Relaxed structures: In2SeS

A second layer was laid on a sheet of In2SeS, in different stackings. The atoms and the in-plane lattice relaxed, and the threefold axis kept the layers from sliding.

A sheet of In2SeS, relaxed in PBE+D3(BJ) (VASP):
4
Lattice="1.9745 3.42 0 -3.9491 0 0 0 0 18.2636" pbc="T T F"
Se -1.975 1.14 6.486
In 0 0 7.826
In 0 0 10.623
S -1.975 1.14 11.774

A sheet of In2SeS, two layers, parallel, Se over a hollow, relaxed in PBE+D3(BJ) (VASP):
8
Lattice="1.976 3.4225 0 -3.952 0 0 0 0 26.4967" pbc="T T F"
Se 0 0 6.513
In 0 2.282 7.85
In 0 2.282 10.646
S 0 0 11.789
Se -1.976 1.141 14.704
In 0 0 16.036
In 0 0 18.832
S -1.976 1.141 19.981

A sheet of In2SeS, two layers, turned 180°, Se over In, relaxed in PBE+D3(BJ) (VASP):
8
Lattice="1.9757 3.422 0 -3.9514 0 0 0 0 26.4967" pbc="T T F"
Se 0 0 6.48
In 0 2.281 7.818
In 0 2.281 10.613
S 0 0 11.756
Se 0 2.281 14.737
In 0 0 16.069
In 0 0 18.865
S 0 2.281 20.014

A sheet of In2SeS, two layers, turned 180°, Se over S, relaxed in PBE+D3(BJ) (VASP):
8
Lattice="1.9725 3.4164 0 -3.945 0 0 0 0 27.1967" pbc="T T F"
Se 0 0 6.483
In 0 2.278 7.825
In 0 2.278 10.62
S 0 0 11.771
Se 0 0 15.421
In -1.972 1.139 16.762
In -1.972 1.139 19.558
S 0 0 20.712

A sheet of In2SeS, two layers, turned 180°, Se over a hollow, relaxed in PBE+D3(BJ) (VASP):
8
Lattice="1.9771 3.4244 0 -3.9541 0 0 0 0 26.4967" pbc="T T F"
Se 0 0 6.536
In 0 2.283 7.873
In 0 2.283 10.669
S 0 0 11.812
Se -1.977 1.141 14.683
In 0 2.283 16.013
In 0 2.283 18.809
S -1.977 1.141 19.957
